Hexagonal TiW3C2 from first principles

TiW3C2 was modelled from HfW3C2 (P63/mmc; itself made from Ti3C2Si by substitution) by replacing Hf by Ti.

VASP relaxed the cell in PBEsol, with PBE PAW potentials (C, Ti_sv, W_sv), a 520 eV cutoff, Gaussian smearing of 0.1 eV. A copy was also relaxed with the machine-learned potential SevenNet-0.

Computing times, on virtual CPUs of a shared server
Method | k-points | One run
PBEsol (VASP) | 12×12×2 | 3.7 min on 2 CPUs
SevenNet-0 | n/a | under 1 s on 1 CPU
One run is the wall time to compute the 12-atom cell from scratch, at fixed geometry with those k-points, plus any analysis of its bands, orbitals and charges, which differs between methods.

A machine-learned potential finds that this structure, once disturbed, distorts and gains at least 14 meV per atom. The density of states is a broadened average over interpolated bands, and can be 20% or more from the value at the Fermi level itself. The formation energy's elemental references include diamond-cubic C.

The crystal is hexagonal, P63/mmc (No. 194), with a = 3.007 Å, c = 19.247 Å. Its sites are C 4f (1/3, 2/3, 0.0684); Ti 2b (0, 0, 1/4); W 4f (2/3, 1/3, 0.1303), 2a (0, 0, 0).

Property | PBEsol | SevenNet-0
Formation energy (eV/atom) | 0.102 | 0.029
Volume per atom (Å³) | 12.56 | 12.78
Bulk modulus (GPa) | n/a | 173
Density of states within 0.4 eV of E_F (states/eV per atom) | 0.78 | n/a

It has no band gap in PBEsol, and the states at the Fermi level are mainly W d and Ti d.

At 0 K, SevenNet-0 finds a vibration that is very soft or unstable. In PBEsol it is unstable against its elements.